Relaxed structures: Mn2RuC6N6

In Mn2RuC6N6, every N atom was replaced by P or As. Each began in the structure of Mn2RuC6N6, and the atoms and the lattice relaxed within its symmetry.

Mn2RuC6N6 (P-31m), spin-polarized, relaxed in PBEsol (VASP):
{"group": "P-31m", "cell": {"a": 5.896, "c": 6.785}, "sites": [["C", "6k", 0, 0.2578, 0.3128], ["Mn", "2c", "1/3", "2/3", 0], ["N", "6k", 0, 0.3885, 0.1799], ["Ru", "1b", 0, 0, 0.5]]}

Mn2RuC6As6 (P-31m), spin-polarized, not the ground state, relaxed in r2SCAN (VASP):
{"group": "P-31m", "cell": {"a": 7.468, "c": 6.827}, "sites": [["As", "6k", 0, 0.4304, 0.2325], ["C", "6k", 0, 0.2191, 0.3338], ["Mn", "2c", "1/3", "2/3", 0], ["Ru", "1b", 0, 0, 0.5]]}
